Monoclinic BaSrGeAs2 from first principles

BaSrGeAs2 was built from Ba2GeAs2 (P21/c) by replacing 50% of the Ba by Sr in an ordered pattern.

Structure relaxed by r2SCAN in the program VASP. Also run on that structure: the hybrid HSE06 (VASP). Relaxed separately: PBEsol (VASP).

Computing times, on virtual CPUs of a shared Intel Xeon server
Method | k-points | One run
r2SCAN (VASP) | 3×2×3 | 4.4 min on 12 CPUs
PBEsol (VASP) | 3×2×3 | 4.2 min on 8 CPUs
mBEEF (VASP) | 3×2×3 | 8.8 min on 6 CPUs
mBJ (VASP) | 3×2×3 | 12 min on 6 CPUs
HSE06 (VASP) | 2×1×2 | 3.6 min on 16 CPUs
HSEsol (VASP) | 2×1×2 | 4.8 min on 16 CPUs
One run is the wall time to compute the 20-atom cell from scratch, at fixed geometry with those k-points, plus any analysis of its bands, orbitals and charges, which differs between methods.

Optical values are for the mean permittivity over polarisations, from direct transitions, broadened by 0.1 eV or more, and lack excitons, local fields and phonons. They have a k-mesh of their own (4×4×4), which can leave them a few per cent off. For HSE06 they come from the transitions of r2SCAN, all moved by the difference between the direct gaps, which can jump by a few tenths of an eV where that gap changes its k-point or its bands. The onset of absorption is not the band gap. In tests on known crystals, it was typically 23% too low in PBEsol and 8% too low in r2SCAN, but 9% too high with the hybrid HSE06.

The crystal is monoclinic (P21). Its primitive cell in extended XYZ format, in Å:
20
Lattice="8.6329 0 0.0112 0 9.5374 0 -2.0882 0 7.2762" pbc="T T T"
Ge 1.068 0.322 7.099
Ge 5.49 9.201 0.146
Ge 4.432 5.09 3.827
Ge 2.099 4.432 3.504
As 0.632 5.813 4.796
As 5.927 3.848 2.386
As 4.869 1.044 6.129
As 1.661 8.617 1.264
As 0.785 0.976 4.813
As 5.912 8.54 2.406
As 4.715 5.745 6.113
As 1.677 3.771 1.244
Sr -0.528 1.298 1.855
Sr 8.117 6.067 1.794
Sr 2.645 3.177 6.515
Sr 2.856 7.945 4.411
Ba 7.031 8.207 5.423
Ba -1.53 3.438 5.502
Ba 3.913 6.307 0.749
Ba 3.676 1.539 2.9

Property | r2SCAN | HSE06 | PBEsol
Band gap (eV) | 0.72 | 1.00 | 0.54
Formation energy (eV/atom) | −1.063 | n/a | −0.894
Volume per atom (Å³) | 29.97 | n/a | 28.72
Onset of strong absorption (10 per μm), in eV | 1.40 | 1.60 | 1.22
Reflectance at 589 nm (%) | 36.9 | 34.5 | 41.3
Refractive index at 589 nm | 3.62 | 3.58 | 3.68

In r2SCAN the gap is indirect; the valence edge is mainly As p; the conduction edge is mainly Ge p and As p.

At 0 K, the machine-learned potential PET-OMAD-S finds no imaginary vibration in a supercell of 80 atoms. Its r2SCAN energy of mixing from Ba2GeAs2 and Sr2GeAs2 in the P21/c structure is +9 meV/atom.